Relaxed structures: BaAg2SnS3Se

In BaAg2SnS3Se, a fraction x of the S atoms was replaced by Te. Every composition used one cell of 8 atoms with 3 of these sites, and the atoms and the lattice relaxed.

BaAg2SnS3Se (P1), relaxed in PBEsol (VASP):
8
Lattice="6.3629 -0.0149 -0.0402 -1.1824 6.2931 0.0419 -2.3647 -3.3183 4.9872" pbc="T T T"
S 4.635 1.582 0.474
S 1.661 2.476 2.393
Sn -0.741 2.657 2.448
S -0.181 -1.311 2.536
Ba 3.012 -0.521 2.518
Se -1.564 1.482 4.542
Ag -0.345 -1.131 4.973
Ag 2.811 2.956 4.964

BaAg2SnTeS2Se (P1), relaxed in r2SCAN (VASP):
8
Lattice="6.7345 -0.103 -0.0654 -1.3358 6.7216 0.0133 -2.4749 -3.5327 5.0741" pbc="T T T"
Ag 2.141 2.346 0.103
S 4.989 1.532 0.468
Te -0.292 -1.455 2.51
S 1.655 2.549 2.481
Sn -0.761 2.659 2.481
Ba 3.084 -0.479 2.572
Se -1.733 1.618 4.585
Ag 3.03 3.215 4.791

BaAg2SnTe2SSe (P1), relaxed in r2SCAN (VASP):
8
Lattice="7.0241 -0.273 -0.0125 -1.5598 6.8926 -0.0028 -2.4493 -3.5489 5.1414" pbc="T T T"
Ag 2.543 2.078 0.085
S 5.131 1.41 0.481
Sn -1.069 2.845 2.452
Te -0.255 -1.391 2.55
Ba 3.312 -0.697 2.59
Te 1.675 2.569 2.572
Se -2.006 1.79 4.569
Ag -2.291 -3.318 5.126

BaAg2SnTe3Se (P1), relaxed in r2SCAN (VASP):
8
Lattice="7.0679 -0.2196 0.089 -1.5149 6.9682 -0.0859 -2.4159 -3.6611 5.4275" pbc="T T T"
Ag -1.343 6.763 0.11
Te 5.39 1.563 0.471
Ba 3.539 -0.686 2.547
Te 1.99 2.645 2.597
Sn -0.76 2.861 2.786
Te 0.024 -1.444 2.888
Se -1.766 1.63 4.798
Ag -1.151 -1.139 5.345
